Relaxed structures: La2Pd5Ge2

One point defect at a time was put into La2Pd5Ge2: Pd vacancy (14-fold site); La vacancy (12-fold site); Pd-on-La antisite (12-fold site). The perfect cell has 36 atoms. Its lattice was held, and the atoms relaxed.

A neutral Pd vacancy (14-fold site) in La2Pd5Ge2 (P4/mmm), 36-atom cell, relaxed in r2SCAN:
{"group": "I4/mmm", "cell": {"a": 8.753, "c": 17.999}, "sites": [["Ge", "4e", 0, 0, 0.1799], ["Ge", "4e", 0, 0, 0.3211], ["Ge", "8g", 0, 0.5, 0.1803], ["La", "8f", 0.25, 0.25, 0.25], ["La", "8h", 0.2459, 0.2459, 0], ["Pd", "2b", 0, 0, 0.5], ["Pd", "4c", 0, 0.5, 0], ["Pd", "16n", 0, 0.2507, 0.3886], ["Pd", "16n", 0, 0.2512, 0.1143]]}

A neutral Pd vacancy (14-fold site) in La2Pd5Ge2 (P4/mmm), 36-atom cell, relaxed in PBEsol:
{"group": "I4/mmm", "cell": {"a": 8.623, "c": 17.958}, "sites": [["Ge", "4e", 0, 0, 0.1792], ["Ge", "4e", 0, 0, 0.3192], ["Ge", "8g", 0, 0.5, 0.1809], ["La", "8f", 0.25, 0.25, 0.25], ["La", "8h", 0.2454, 0.2454, 0.5], ["Pd", "2a", 0, 0, 0], ["Pd", "4c", 0, 0.5, 0], ["Pd", "16n", 0, 0.2508, 0.1108], ["Pd", "16n", 0, 0.2512, 0.3863]]}

A neutral La vacancy (12-fold site) in La2Pd5Ge2 (P4/mmm), 36-atom cell, relaxed in r2SCAN:
{"group": "I4/mmm", "cell": {"a": 8.753, "c": 17.999}, "sites": [["Ge", "16m", 0.2475, 0.2475, 0.1769], ["La", "2b", 0, 0, 0.5], ["La", "4c", 0, 0.5, 0], ["La", "4d", 0, 0.5, 0.25], ["La", "4e", 0, 0, 0.2473], ["Pd", "8h", 0.249, 0.249, 0], ["Pd", "16n", 0, 0.2348, 0.107], ["Pd", "16n", 0, 0.2491, 0.386]]}

A neutral La vacancy (12-fold site) in La2Pd5Ge2 (P4/mmm), 36-atom cell, relaxed in PBEsol:
{"group": "I4/mmm", "cell": {"a": 8.623, "c": 17.958}, "sites": [["Ge", "16m", 0.2474, 0.2474, 0.1778], ["La", "2b", 0, 0, 0.5], ["La", "4c", 0, 0.5, 0], ["La", "4d", 0, 0.5, 0.25], ["La", "4e", 0, 0, 0.248], ["Pd", "8h", 0.2493, 0.2493, 0], ["Pd", "16n", 0, 0.2354, 0.1065], ["Pd", "16n", 0, 0.2501, 0.3868]]}

A neutral Pd-on-La antisite (12-fold site) in La2Pd5Ge2 (P4/mmm), 36-atom cell, relaxed in r2SCAN:
{"group": "I4/mmm", "cell": {"a": 8.753, "c": 17.999}, "sites": [["Ge", "16m", 0.2479, 0.2479, 0.1774], ["La", "2b", 0, 0, 0.5], ["La", "4c", 0, 0.5, 0], ["La", "4d", 0, 0.5, 0.25], ["La", "4e", 0, 0, 0.2482], ["Pd", "2a", 0, 0, 0], ["Pd", "8h", 0.2456, 0.2456, 0], ["Pd", "16n", 0, 0.2349, 0.1079], ["Pd", "16n", 0, 0.2486, 0.3866]]}

A neutral Pd-on-La antisite (12-fold site) in La2Pd5Ge2 (P4/mmm), 36-atom cell, relaxed in PBEsol:
{"group": "I4/mmm", "cell": {"a": 8.623, "c": 17.958}, "sites": [["Ge", "16m", 0.2478, 0.2478, 0.1782], ["La", "2b", 0, 0, 0.5], ["La", "4c", 0, 0.5, 0], ["La", "4d", 0, 0.5, 0.25], ["La", "4e", 0, 0, 0.249], ["Pd", "2a", 0, 0, 0], ["Pd", "8h", 0.2459, 0.2459, 0], ["Pd", "16n", 0, 0.2355, 0.1075], ["Pd", "16n", 0, 0.2496, 0.3874]]}
